Relaxed structures: Li2TaNbO6

Biaxial strain was applied to Li2TaNbO6 in the (11-20) plane. Positive strain is tensile. The atoms and the rest of the lattice relaxed, so that the only stress is the imposed one.

Li2TaNbO6 (R3), +0.5% biaxial strain in the (11-20) plane, relaxed in PBE (VASP):
10
Lattice="-0.4908 5.5401 -0.0003 -4.0576 2.7701 -2.5867 -4.0574 2.7698 2.5861" pbc="T T T"
O -5.009 6.754 -1.572
O -4.774 3.981 -1.016
O -2.5 5.738 -0.638
Li -1.842 2.369 0.003
Ta -4.288 5.533 -0.004
Li -6.184 7.963 -0.004
Nb -8.583 11.064 0.004
O -6.314 5.73 0.629
O -4.144 7.418 0.946
O -3.896 4.653 1.649

Li2TaNbO6 (R3), +1% biaxial strain in the (11-20) plane, relaxed in PBE (VASP):
10
Lattice="-0.4932 5.5677 -0.0005 -4.0778 2.784 -2.5793 -4.0774 2.7835 2.5782" pbc="T T T"
O -5.034 6.797 -1.564
O -4.797 4.009 -1.017
O -2.517 5.764 -0.635
Li -1.848 2.374 0.005
Nb -8.126 5.554 0.008
Ta -4.304 5.564 -0.008
Li -6.213 8.001 -0.008
O -6.349 5.755 0.624
O -4.169 7.45 0.947
O -3.92 4.673 1.641

Li2TaNbO6 (R3), +1.5% biaxial strain in the (11-20) plane, relaxed in PBE (VASP):
10
Lattice="-0.4957 5.5953 -0.0006 -4.0982 2.7978 -2.5721 -4.0975 2.7973 2.5705" pbc="T T T"
O -5.058 6.84 -1.555
O -4.821 4.038 -1.018
O -2.534 5.79 -0.632
Li -1.855 2.377 0.006
Nb -8.16 5.585 0.012
Ta -4.319 5.594 -0.012
Li -6.243 8.039 -0.012
O -6.384 5.779 0.62
O -4.195 7.482 0.948
O -3.944 4.692 1.633

Li2TaNbO6 (R3), +1.5% biaxial strain in the (11-20) plane, other dimensions held, relaxed in PBE (VASP):
10
Lattice="-0.4957 5.5953 0 -4.0978 2.7975 -2.5944 -4.0978 2.7975 2.5944" pbc="T T T"
O -5.047 6.843 -1.565
O -4.811 4.041 -1.029
O -2.534 5.794 -0.623
Li -1.85 2.375 0.003
Nb -8.165 5.579 0.008
Ta -4.325 5.589 -0.007
Li -6.243 8.04 -0.005
O -6.384 5.784 0.612
O -4.202 7.48 0.965
O -3.952 4.691 1.641
